Crystal record: CsRbK2Nb4O12 (I4/mmm)

This crystal was modelled from RbKNb2O6 (P4/mmm; itself made from KNbO3 by substitution) by replacing 50% of the Rb by Cs in an ordered pattern.

The geometry is from r2SCAN (our DFT code, 500 eV cutoff) under symmetry constraints. Single-point runs followed with the hybrid PBE0 (VASP). Values from PBEsol (our DFT code) follow a separate relaxation.

Computing times, on virtual CPUs of a shared Intel Xeon (Granite Rapids) server
Method | k-points | One run
r2SCAN (our DFT code) | 4×4×4 | 55 s on 2 CPUs
r2SCAN (VASP) | 4×4×4 | not given
PBEsol (our DFT code) | 4×4×4 | 48 s on 1 CPU
r2SCAN+rVV10 (our DFT code) | 4×4×4 | 51 s on 1 CPU
PBE0 (VASP) | 2×2×2 | not given
One run is the wall time to compute the 20-atom cell from scratch, at fixed geometry with those k-points, plus any analysis of its bands, orbitals and charges, which differs between methods.

A machine-learned potential finds that this structure, once disturbed, distorts and gains at least 65 meV per atom.

The crystal is tetragonal (I4/mmm). Its primitive cell in extended XYZ format, in Å:
20
Lattice="4.0368 5.7131 0 4.0368 0 5.7131 4.0368 -5.7131 0" pbc="T T T"
O 2.035 1.405 1.405
O 6.039 1.405 1.405
O 8.074 -0.022 2.857
O 4.037 0.022 2.857
O 6.072 -1.405 1.405
O 2.002 -1.405 1.405
O 6.072 -1.405 4.308
O 10.075 -1.405 4.308
O 8.074 -2.857 5.691
O 4.037 2.857 0.022
O 10.109 1.405 4.308
O 6.039 1.405 4.308
K 0 0 0
K 4.037 0 0
Cs 4.037 -2.857 2.857
Rb 4.037 2.857 2.857
Nb 2.018 0 2.857
Nb 6.055 0 2.857
Nb 2.018 2.857 0
Nb 2.018 -2.857 0

Band gap (eV): r2SCAN gives 1.86, PBE0 gives 3.39, PBEsol gives 1.47
Formation energy (eV/atom): r2SCAN gives −2.668, PBEsol gives −2.514
Volume per atom (Å³): r2SCAN gives 13.18, PBEsol gives 13.04
Bulk modulus (GPa): PBEsol gives 187

In r2SCAN the gap is nearly direct in this ordered cell; the valence edge is mainly O p; the conduction edge is mainly Nb d.

At 0 K, PBEsol finds it unstable, with imaginary vibration at the zone centre (down to 244i cm⁻¹).